Relaxed structures: Ca2Ni

Films of Ca2Ni with (001) faces were cut to different thicknesses. Each has the bulk's composition, and bare surfaces. The in-plane lattice was held at the bulk's, and all atoms relaxed.

Ca2Ni (Cmcm), relaxed in PBEsol:
{"group": "Cmcm", "cell": {"a": 4.143, "b": 19.713, "c": 3.973}, "sites": [["Ca", "4c", 0, 0.0709, 0.25], ["Ca", "4c", 0, 0.3146, 0.25], ["Ni", "4c", 0, 0.4697, 0.25]]}

The (001) surface of Ca2Ni (Cmcm), 4.0 Å film, relaxed in PBEsol:
6
Lattice="10.072 -0.0001 0 -0.8521 4.0545 0 0 0 14.9865" pbc="T T F"
Ca 0.737 0.155 6.041
Ca 6.288 1.322 6.651
Ni 8.664 1.821 7.053
Ni 0.556 2.234 7.933
Ca 2.932 2.733 8.335
Ca 8.483 3.899 8.946

The (001) surface of Ca2Ni (Cmcm), 4.0 Å film, relaxed in r2SCAN:
6
Lattice="10.1958 -0.0212 0 -0.8711 4.1449 0 0 0 14.9865" pbc="T T F"
Ca 0.531 0.112 5.943
Ca 6.399 1.345 6.768
Ni 8.759 1.841 7.147
Ni 0.565 2.283 7.839
Ca 2.926 2.779 8.218
Ca 8.793 4.012 9.043

The (001) surface of Ca2Ni (Cmcm), 6.0 Å film, relaxed in PBEsol:
9
Lattice="10.072 -0.0001 0 -0.8521 4.0545 0 0 0 16.973" pbc="T T F"
Ca 6.881 1.446 5.622
Ca 0.847 0.178 6.624
Ni 8.823 1.854 7.333
Ni 0.718 2.268 8.487
Ca 3.34 2.819 8.487
Ca 6.998 3.587 8.487
Ni 8.823 1.854 9.64
Ca 0.847 0.178 10.349
Ca 6.881 1.446 11.351

The (001) surface of Ca2Ni (Cmcm), 6.0 Å film, relaxed in r2SCAN:
9
Lattice="10.1958 -0.0212 0 -0.8711 4.1449 0 0 0 16.973" pbc="T T F"
Ca 6.958 1.462 5.618
Ca 0.844 0.177 6.615
Ni 8.944 1.88 7.341
Ni 0.709 2.313 8.487
Ca 3.37 2.872 8.487
Ca 7.096 3.655 8.487
Ni 8.944 1.88 9.632
Ca 0.844 0.177 10.358
Ca 6.958 1.462 11.355

The (001) surface of Ca2Ni (Cmcm), 7.9 Å film, relaxed in PBEsol:
12
Lattice="10.072 -0.0001 0 -0.8521 4.0545 0 0 0 18.9595" pbc="T T F"
Ca 6.395 1.344 6.211
Ca 0.913 0.192 6.455
Ni 8.833 1.856 7.018
Ca 3.226 2.795 8.245
Ni 0.342 2.189 8.575
Ca 7.659 3.726 8.691
Ca 1.561 0.328 10.269
Ni 8.877 1.866 10.385
Ca 5.994 1.26 10.715
Ni 0.387 2.198 11.942
Ca 8.307 3.863 12.504
Ca 2.825 2.71 12.748

The (001) surface of Ca2Ni (Cmcm), 9.9 Å film, relaxed in PBEsol:
15
Lattice="10.072 -0.0001 0 -0.8521 4.0545 0 0 0 20.946" pbc="T T F"
Ca 6.401 1.345 6.278
Ca 0.979 0.206 6.38
Ni 8.893 1.869 6.895
Ca 3.146 2.778 8.261
Ni 0.345 2.189 8.511
Ca 7.821 3.76 8.653
Ca 1.525 0.321 10.473
Ca 5.926 1.245 10.473
Ni 9.192 1.932 10.473
Ca 7.821 3.76 12.293
Ni 0.345 2.189 12.435
Ca 3.146 2.778 12.685
Ni 8.893 1.869 14.051
Ca 0.979 0.206 14.566
Ca 6.401 1.345 14.668

The (001) surface of Ca2Ni (Cmcm), 9.9 Å film, relaxed in r2SCAN:
15
Lattice="10.1958 -0.0212 0 -0.8711 4.1449 0 0 0 20.946" pbc="T T F"
Ca 6.522 1.371 6.205
Ca 0.926 0.195 6.307
Ni 9.018 1.895 6.901
Ca 3.17 2.83 8.175
Ni 0.334 2.234 8.5
Ca 7.909 3.826 8.649
Ca 1.564 0.329 10.473
Ca 5.949 1.25 10.473
Ni 9.371 1.969 10.473
Ca 7.909 3.826 12.297
Ni 0.334 2.234 12.446
Ca 3.17 2.83 12.771
Ni 9.018 1.895 14.045
Ca 0.926 0.195 14.639
Ca 6.522 1.371 14.741
